Magnetic moments of Dy2V2O7 (Fd-3m)

The starting structure is Materials Project mp-642823.

Method
VASP relaxed the atoms and the lattice in PBE+U, with PBE PAW potentials (O, V_pv, Dy_3), a 520 eV cutoff, Gaussian smearing of 0.05 eV, U = 3.25 eV on V d and 4×4×4 k-points along the computed cell's own vectors. r2SCAN was run once at that geometry, with no U, from the same starting spins. The spins are collinear and spin–orbit coupling is left out, so no moment has an orbital part. An atom's moment is the part within a sphere round it, so the atoms' moments needn't add up to the cell's. In a test, such moments on V to Ni lay typically 0.2 to 0.4 μB from measured ordered moments. In a test, a search of spin orders like the one below ended with antiparallel spins for three in four known antiferromagnets, and with parallel ones for seven in eight ferromagnets.

Computing times, on virtual CPUs of a shared Intel Xeon server
Method | k-points | Work | Runs | Total CPU time
PBE+U (VASP) | 4×4×4 | 1 cell of 22 atoms, relaxed | 4 | 84 min
r2SCAN (VASP) | 4×4×4 | 1 cell of 22 atoms, fixed geometry | 1 | 25 min
A total includes any relaxation, mostly from another method's geometry, and further runs for band edges, spin states, other properties or references, whose cells and meshes can differ.

The 4f electrons of Dy are frozen in the core, as in Dy³⁺, so no computed moment includes theirs. By Hund's rules the free ion has 10 μB, from spin and orbit together, and a crystal's field can lower that. The PBE+U formation energy is against the pure elements, each relaxed by the same method but with no U on V. It includes the fitted corrections of Wang et al. (2021) that the Materials Project uses: −0.687 eV for each O and −1.700 eV for each V. In a test on known compounds, such values lay typically 0.05 eV per atom from measured enthalpies, and over 0.18 in one case of ten. It doesn't show whether the crystal is stable against other compounds.

Structure
The crystal is cubic, Fd-3m (No. 227, origin choice 1), with a = 10.112 Å. These and the sites are of the conventional cell, and the computed one has 22 atoms.

Element | Site | Position | Spin moment in PBE+U, without the 4f electrons of Dy (μB) | Spin moment in r2SCAN, without the 4f electrons of Dy (μB)
O | 48f | 0, 0, 0.2065 | −0.03 | −0.03
O | 8b | 0, 0, 1/2 | 0.00 | 0.00
V | 16c | 0.1250, 0.1250, 0.1250 | 1.04 | 1.03
Dy | 16d | 0.1250, 0.1250, 0.6250 | 0.01 | 0.01

Results
Property | Method and value
Net spin moment of the 22-atom cell, without the 4f electrons of Dy | PBE+U gives 4.00 μB, r2SCAN gives 3.99 μB
Formation energy | PBE+U gives −3.245 eV/atom
Volume | PBE+U gives 11.75 Å³ per atom

In PBE+U the state given has parallel spins, and a gap at the computed k-points. Its spins started with sizes of 3 μB on V. The crystal was first relaxed from a start with parallel spins, and two other patterns of signs were then tried at that geometry. The first state is the one given. The nearest other had antiparallel spins that cancel, and lay 11 meV per atom of V above it. An order that wasn't tried may lie lower. The relaxation kept the symmetry of the atoms and their starting spins. Any distortions of under 0.02 Å were then averaged out.